Relaxed structures: HfPtSe3Te

Sheets with different numbers of (100) layers were taken from layered HfPtSe3Te, stacked as in the bulk. Indices refer to the conventional cell of the ordered crystal (C2/m). Each sheet stands free in vacuum, and its atoms and in-plane lattice relaxed.

HfPtSe3Te (C2/m), relaxed in rev-vdW-DF2 (Quantum ESPRESSO):
{"group": "C2/m", "cell": {"a": 25.93, "b": 3.741, "c": 6.245, "beta": 101.44}, "sites": [["Hf", "4i", 0.1315, 0, 0.1649], ["Pt", "4i", 0.1221, 0.5, 0.5724], ["Se", "4i", 0.0601, 0, 0.3928], ["Se", "4i", 0.174, 0, 0.7935], ["Se", "4i", 0.1967, 0.5, 0.3268], ["Te", "4i", 0.0601, 0.5, 0.8802]]}

A sheet of HfPtSe3Te (C2/m), 1 layer, relaxed in r2SCAN+D3(BJ) (VASP):
6
Lattice="3.759 0 0 0 6.2532 0 0 0 16.4846" pbc="T T F"
Te 1.879 1.102 6.549
Se 0 4.135 6.54
Pt 1.879 3.297 8.078
Hf 0 5.971 8.32
Se 0 2.242 9.392
Se 1.879 5.225 9.936

A sheet of HfPtSe3Te (C2/m), 1 layer, relaxed in rev-vdW-DF2 (Quantum ESPRESSO):
6
Lattice="3.7408 0 0 0 6.2192 0 0 0 16.4846" pbc="T T F"
Te 1.87 1.087 6.535
Se 0 4.128 6.489
Pt 1.87 3.314 8.078
Hf 0 5.903 8.328
Se 0 2.221 9.404
Se 1.87 5.198 9.981

A sheet of HfPtSe3Te (C2/m), 2 layers, relaxed in r2SCAN+D3(BJ) (VASP):
12
Lattice="3.7438 0 0 0 6.258 0 0 0 22.6561" pbc="T T F"
Te 1.872 1.063 6.514
Se 0 4.093 6.514
Pt 1.872 3.253 8.057
Hf 0 5.93 8.292
Se 0 2.188 9.38
Se 1.872 5.185 9.905
Se 0 3.703 12.751
Se 1.872 0.442 13.276
Hf 1.872 2.959 14.364
Pt 0 5.636 14.599
Te 0 1.567 16.142
Se 1.872 4.795 16.142

A sheet of HfPtSe3Te (C2/m), 2 layers, relaxed in rev-vdW-DF2 (Quantum ESPRESSO):
12
Lattice="3.7234 0 0 0 6.2308 0 0 0 22.6561" pbc="T T F"
Te 1.862 1.074 6.498
Se 0 4.113 6.467
Pt 1.862 3.303 8.057
Hf 0 5.897 8.301
Se 0 2.203 9.395
Se 1.862 5.208 9.959
Se 0 3.642 12.697
Se 1.862 0.416 13.261
Hf 1.862 2.953 14.355
Pt 0 5.547 14.599
Te 0 1.545 16.158
Se 1.862 4.736 16.189
